Relaxed structures: MnNiP

In MnNiP, every Ni atom was replaced by Co, Cu, Pt or Au. Each began in the structure of MnNiP, and the atoms and the lattice relaxed within its symmetry.

MnCoP (P-62m), spin-polarized, relaxed in PBE (Quantum ESPRESSO):
{"group": "P-62m", "cell": {"a": 5.841, "c": 3.438}, "sites": [["Co", "3g", 0, 0.2554, 0.5], ["Mn", "3f", 0, 0.5928, 0], ["P", "1a", 0, 0, 0], ["P", "2d", "1/3", "2/3", 0.5]]}

MnCuP (P-62m), spin-polarized, relaxed in PBE (Quantum ESPRESSO) (doubtful):
{"group": "P-62m", "cell": {"a": 6.082, "c": 3.483}, "sites": [["Cu", "3g", 0, 0.2599, 0.5], ["Mn", "3f", 0, 0.6044, 0], ["P", "1a", 0, 0, 0], ["P", "2d", "1/3", "2/3", 0.5]]}

MnPtP (P-62m), spin-polarized, relaxed in PBE (Quantum ESPRESSO):
{"group": "P-62m", "cell": {"a": 6.321, "c": 3.725}, "sites": [["Mn", "3f", 0, 0.6126, 0], ["P", "1a", 0, 0, 0], ["P", "2d", "1/3", "2/3", 0.5], ["Pt", "3g", 0, 0.2742, 0.5]]}

MnAuP (P-62m), spin-polarized, unstable to distortion according to a learned potential, relaxed in PBE (Quantum ESPRESSO):
{"group": "P-62m", "cell": {"a": 6.791, "c": 3.708}, "sites": [["Au", "3g", 0, 0.2893, 0.5], ["Mn", "3f", 0, 0.6291, 0], ["P", "1a", 0, 0, 0], ["P", "2d", "1/3", "2/3", 0.5]]}

MnAuP (P-62m), held on the lattice of MnNiP, spin-polarized, relaxed in PBE (Quantum ESPRESSO):
{"group": "P-62m", "cell": {"a": 5.861, "c": 3.459}, "sites": [["Au", "3g", 0, 0.272, 0.5], ["Mn", "3f", 0, 0.6144, 0], ["P", "1a", 0, 0, 0], ["P", "2d", "1/3", "2/3", 0.5]]}
